Crystal record: K4CuMnF8 (P4/mmm)

The starting structure is that of K2CuF4 (I4/mcm), with the Cu on one of its sites replaced by Mn.

VASP relaxed the atoms and the lattice in PBE+U, with PBE PAW potentials (F, K_sv, Mn_pv, Cu), a 520 eV cutoff, Gaussian smearing of 0.05 eV, U = 3.9 eV on Mn d and 4×4×4 k-points along the computed cell's own vectors. r2SCAN was run once at that geometry, with no U, from the same starting spins. The spins are collinear and spin–orbit coupling is left out, so no moment has an orbital part. An atom's moment is the part within a sphere round it, so the atoms' moments needn't add up to the cell's. In a test, such moments on V to Ni lay typically 0.2 to 0.4 μB from measured ordered moments. In a test, a search of spin orders like the one below ended with antiparallel spins for three in four known antiferromagnets, and with parallel ones for seven in eight ferromagnets.

Computing times, on virtual CPUs of a shared server
Method | k-points | Work | Runs | Total CPU time
PBE+U (VASP) | 4×4×4 | 1 cell of 28 atoms, relaxed | 5 | 12 h
r2SCAN (VASP) | 4×4×4 | 1 cell of 28 atoms, fixed geometry | 1 | 9.9 h
A total includes any relaxation, mostly from another method's geometry, and further runs for band edges, spin states, other properties or references, whose cells and meshes can differ.

In a metal, r2SCAN tends to overstate moments. The PBE+U formation energy is against the pure elements, each relaxed by the same method but with no U on Mn. It includes the fitted corrections of Wang et al. (2021) that the Materials Project uses: −0.462 eV for each F and −1.668 eV for each Mn. In a test on known compounds, such values lay typically 0.05 eV per atom from measured enthalpies, and over 0.18 in one case of ten. It doesn't show whether the crystal is stable against other compounds.

Property | Method and value
Net spin moment of the 28-atom cell | PBE+U gives 11.87 μB, r2SCAN gives 11.77 μB
Formation energy | PBE+U gives −2.781 eV/atom
Volume | PBE+U gives 16.67 Å³ per atom

In PBE+U the state given has parallel spins, and no gap or one of under 0.1 eV. Its spins started with sizes of 5 μB on Mn and 1 μB on Cu. The crystal was first relaxed from a start with parallel spins, and two other patterns of signs were then tried at that geometry. The first state is the one given. The nearest other had antiparallel spins that don't cancel, with a net moment of 8.00 μB for this cell, and lay within 1 meV per atom of Cu or Mn of it, above or below. So small a difference leaves the true order open. The relaxation kept the symmetry of the atoms and their starting spins. Any distortions of under 0.02 Å were then averaged out. The crystal started in the space group I4/mcm and ended in P4/mmm.

The crystal is tetragonal (P4/mmm). Its 28-atom cell in JSON:
{"lattice_angstrom": [[0.0, -5.9394, 0.0], [-5.9394, 0.0, 0.0], [2.9697, -2.9697, -13.2315]], "species": ["F", "F", "F", "F", "F", "F", "F", "F", "F", "F", "F", "F", "F", "F", "F", "F", "K", "K", "K", "K", "K", "K", "K", "K", "Mn", "Mn", "Cu", "Cu"], "fractional": [[0.175, 0.825, 0.6501], [0.5, 0.5, 0.5], [0.081, 0.419, 0.838], [0.0, 0.5, 0.5], [0.25, 0.25, 0.0], [0.825, 0.175, 0.3499], [0.581, 0.919, 0.838], [0.919, 0.581, 0.162], [0.325, 0.675, 0.3499], [0.5, 0.0, 0.5], [0.75, 0.75, 0.0], [0.419, 0.081, 0.162], [0.25, 0.75, 0.0], [0.675, 0.325, 0.6501], [0.75, 0.25, 0.0], [0.0, 0.0, 0.5], [0.4239, 0.5761, 0.1522], [0.5761, 0.4239, 0.8478], [0.9239, 0.0761, 0.1522], [0.0761, 0.9239, 0.8478], [0.3187, 0.1813, 0.3625], [0.6813, 0.8187, 0.6375], [0.1813, 0.3187, 0.6375], [0.8187, 0.6813, 0.3625], [0.5, 0.0, 0.0], [0.0, 0.5, 0.0], [0.75, 0.25, 0.5], [0.25, 0.75, 0.5]]}

Spin moments in μB, in the same order of atoms:
PBE+U: 0.06 0.07 0.02 0.07 0.04 0.06 0.02 0.02 0.06 0.07 0.04 0.02 0.04 0.06 0.04 0.07 0.00 0.00 0.00 0.00 0.00 0.00 0.00 0.00 4.65 4.65 0.70 0.70
r2SCAN: 0.06 0.05 0.04 0.05 0.05 0.06 0.04 0.04 0.06 0.05 0.05 0.04 0.05 0.06 0.05 0.05 0.00 0.00 0.00 0.00 0.00 0.00 0.00 0.00 4.57 4.57 0.73 0.73